Hf3Mo2C3N2 (I4/mmm)

Hf3Mo2C3N2 was derived from Hf3Nb2C3N2 (I4/mmm; itself made from HfC by substitution) by replacing Nb by Mo.

Method
We optimised the atoms and lattice with plane-wave PBEsol, keeping the symmetry. For comparison we relaxed it with the hybrid HSE06 and the machine-learned potential SevenNet-0.

Computing times, on virtual CPUs of a shared AMD EPYC server
Method | k-points | One run
PBEsol | 10×10×10 | 85 s on 1 CPU
r2SCAN | 10×10×10 | 53 s on 1 CPU
HSE06 | 10×10×10 | 45 s on 16 CPUs
SevenNet-0 | n/a | under 1 s on 1 CPU
PBEsol+DMFT (w2dynamics) | 12×12×12 | not given
One run is the wall time to compute the 10-atom cell from scratch, at fixed geometry with those k-points, plus any analysis of its bands, orbitals and charges, which differs between methods. DMFT's k-points and times are for primitive cells, which can have fewer atoms, and one run covers its bands and all the iterations of its loop.

A machine-learned potential finds that this structure, once disturbed, distorts and gains at least 22 meV per atom. PBEsol: This metal's shear constants change too much with the k-mesh or smearing to give. The formation energy's elemental references include diamond-cubic C. HSE06 tends to make a metal's bands too wide and its moments too large, so a GGA is often nearer to measurement. The density of states is a broadened average over interpolated bands, and can be 20% or more from the value at the Fermi level itself.

Structure
data_Hf3Mo2C3N2
_symmetry_space_group_name_H-M 'I4/mmm'
_symmetry_Int_Tables_number 139
_cell_length_a 3.143
_cell_length_b 3.143
_cell_length_c 22.526
_cell_angle_alpha 90
_cell_angle_beta 90
_cell_angle_gamma 90
loop_
_atom_site_label
_atom_site_fract_x
_atom_site_fract_y
_atom_site_fract_z
C1 0 0 0.2981
C2 0 0 0.5
N1 0 0 0.1022
Mo1 0 0 0.2056
Hf1 0 0 0.3978
Hf2 0 0 0

Properties
Property | Method and value
Formation energy (eV/atom) | PBEsol gives −0.922, HSE06 gives −0.855, SevenNet-0 gives −0.910
Volume per atom (Å³) | PBEsol gives 11.12, HSE06 gives 11.25, SevenNet-0 gives 11.63
Bulk modulus (GPa) | PBEsol gives 287, SevenNet-0 gives 249
Density of states at E_F (states/eV per atom) | PBEsol gives 0.42, HSE06 gives 0.34

It has no band gap in PBEsol, and the states at the Fermi level are mainly Mo d and Hf d. It has none in HSE06 either. Dynamical mean-field theory (PBEsol+DMFT in w2dynamics; U = 3.7 eV and J = 0.53 eV on Mo d; a static U of 6 eV on N p) describes the paramagnet at 600 K. Such results depend on U and J, and some true Mott insulators stay metals. The paramagnet is a Fermi liquid. It has a mass enhancement of 1.1 and no large unscreened d moment.

Stability
At 0 K, SevenNet-0 finds it unstable, with imaginary vibration in a supercell of 40 atoms (down to 37i cm⁻¹).